Crystal record: TiPd2In (Fm-3m)

The starting structure is a calculated one from the Materials Cloud three-dimensional crystals database, as copied in the data set Massive Atomic Diversity.

How was it computed?
r2SCAN: meta-GGA DFT (our DFT code), gave the structure
HSE06: hybrid DFT (our DFT code), relaxed for itself

Computing times, on virtual CPUs of a shared AMD EPYC server
Method | k-points | One run
r2SCAN (our DFT code) | 11×11×11 | 19 s on 1 CPU
r2SCAN (VASP) | 11×11×11 | not given
LAK (VASP) | 11×11×11 | not given
HSE06 (our DFT code) | 9×9×9 | 33 s on 6 CPUs
PBEsol+DMFT (w2dynamics) | 16×16×16 | not given
One run is the wall time to compute the 4-atom cell from scratch, at fixed geometry with those k-points, plus any analysis of its bands, orbitals and charges, which differs between methods. DMFT's k-points and times are for primitive cells, which can have fewer atoms, and one run covers its bands and all the iterations of its loop.

The plasma energy is the unscreened one, from the bands' slopes on the Fermi surface, which was sampled on a fine grid of its own, and not on the k-mesh. It is not the plasmon's energy, which is shifted by transitions between bands. Among metals that have been measured, Drude fits to optical data mostly come within 10% of such values for simple and noble metals. They are up to about 40% lower for transition metals and their compounds, and lower still for strongly correlated ones. The product ρλ of resistivity and mean free path follows from the Fermi surface alone, which was sampled on a fine grid of its own, and not on the k-mesh. It assumes one mean free path λ for all electrons, and gives neither ρ nor λ by itself. The smaller it is, the less resistivity a thin film's or wire's surfaces add. As a guide to real films it is rough: among metals that have been measured, fits to resistivity against thickness match it for some, and are larger for most, at times tenfold. HSE06 tends to make a metal's bands too wide and its moments too large, so a GGA is often nearer to measurement.

Where are the atoms?
The crystal is cubic (Fm-3m). Its primitive cell in extended XYZ format, in Å:
4
Lattice="0 3.2007 3.2007 3.2007 0 3.2007 3.2007 3.2007 0" pbc="T T T"
Ti 0 0 0
Pd 1.6 1.6 1.6
Pd 4.801 4.801 4.801
In 3.201 3.201 3.201

What does the calculation predict?
Method | Formation energy (eV/atom) | Volume per atom (Å³) | Drude plasma energy (mean over directions), in eV | Resistivity times mean free path, ρλ (mean over directions), in 10⁻¹⁶ Ω m²
r2SCAN | −0.628 | 16.39 | 3.85 | 11.80
HSE06 | −0.727 | 16.36 | n/a | n/a

It has no band gap in r2SCAN, and the states at the Fermi level are mainly Ti d and Pd d. It has none in HSE06 either. Dynamical mean-field theory (PBEsol+DMFT in w2dynamics; U = 5.1 eV and J = 0.7 eV on Pd d; U = 3.7 eV and J = 0.57 eV on Ti d) describes the paramagnet at 600 K. Such results depend on U and J. The paramagnet is a Fermi liquid. It has a mass enhancement of 1.2 and no large unscreened d moment.

What has been measured?
The measured lattice constant a is 6.365 Å (quoted by Qin et al., 2021), while r2SCAN gives 6.401 Å.

What is known of its stability?
At 0 K, r2SCAN finds no imaginary vibration at the zone centre, though PBEsol in our DFT code finds an imaginary vibration in a supercell of 256 atoms, which may only come from too few k-points.